Cr3Co (Pmmm)

Cr3Co was derived from Mn3Fe (Pmmm) by replacing Fe by Co, then replacing Mn by Cr.

Our DFT code relaxed the cell in PBEsol, with our DFT code's soft PAW datasets, plane waves to 420 eV, Gaussian smearing of 0.1 eV. A copy was also relaxed with the hybrid HSE06 (our DFT code) and r2SCAN (our DFT code).

Computing times, on virtual CPUs of a shared Intel Xeon server
Method | k-points | One run
PBEsol (our DFT code) | 16×11×8 | 43 s on 1 CPU
r2SCAN (our DFT code) | 16×11×8 | 37 s on 1 CPU
HSE06 (our DFT code) | 13×9×7 | 38 s on 4 CPUs
RPA@PBEsol (VASP) | n/a | not given
PBEsol+DMFT (w2dynamics) | 22×14×10 | not given
One run is the wall time to compute the 4-atom cell from scratch, at fixed geometry with those k-points, plus any analysis of its bands, orbitals and charges, which differs between methods. The RPA's time for a cell covers about twenty starts of its program, on the primitive cell and several k-meshes, which count as one run. DMFT's k-points and times are for primitive cells, which can have fewer atoms, and one run covers its bands and all the iterations of its loop.

A machine-learned potential finds that this structure, once disturbed, distorts and gains at least 93 meV per atom. PBEsol: This metal's phonons change too much with the k-mesh or smearing to give. The properties listed below are for a state with no moment on Co or Cr. The Fermi velocity is from interpolated bands, which at times puts it 10 to 20% too low. HSE06 tends to make a metal's bands too wide and its moments too large, so a GGA is often nearer to measurement. The density of states is a broadened average over interpolated bands, and can be 20% or more from the value at the Fermi level itself.

data_Cr3Co
_symmetry_space_group_name_H-M 'Pmmm'
_symmetry_Int_Tables_number 47
_cell_length_a 2.396
_cell_length_b 3.62
_cell_length_c 5.057
_cell_angle_alpha 90
_cell_angle_beta 90
_cell_angle_gamma 90
loop_
_atom_site_label
_atom_site_fract_x
_atom_site_fract_y
_atom_site_fract_z
Cr1 0 0 0
Cr2 0.5 0.5 0.2583
Co1 0 0 0.5

At 0 K, PBEsol finds it unstable, with imaginary vibration at the zone centre (down to 56i cm⁻¹). In PBEsol it is unstable against its elements. The RPA's numerical error is about 5 meV per atom in a crystal with a clear gap and 15 in one without (40 in a magnetic metal), or at times three times that, so it doesn't resolve smaller differences. Its formation energies count from magnetic elements whose own energies can be 0.1 to 0.2 eV per atom off. In RPA@PBEsol (VASP), at the PBEsol geometry and so with some strain energy, this crystal's formation energy from the elements is 0.249 eV/atom.

Property | Method and value
Formation energy (eV/atom) | PBEsol gives 0.204, r2SCAN gives 0.507
Volume per atom (Å³) | PBEsol gives 10.96, HSE06 gives 10.91, r2SCAN gives 11.10
Density of states at E_F (states/eV per atom) | PBEsol gives 1.13, HSE06 gives 0.58, r2SCAN gives 1.01
Mean Fermi velocity (10⁵ m/s) | PBEsol gives 3.1, HSE06 gives 5.1, r2SCAN gives 3.3

It has no band gap in PBEsol, and the states at the Fermi level are mainly Cr d and Co d. It has none in HSE06 either. The machine-learned potential SevenNet-0 has no result, as it relaxes the crystal to another structure. Dynamical mean-field theory (PBEsol+DMFT in w2dynamics; U = 7.3 eV and J = 0.88 eV on Co d; U = 4.5 eV and J = 0.7 eV on Cr d) describes the paramagnet at 600 K. Such results depend on U and J. The paramagnet is a Fermi liquid. It has a mass enhancement of 1.4 and no large unscreened d moment.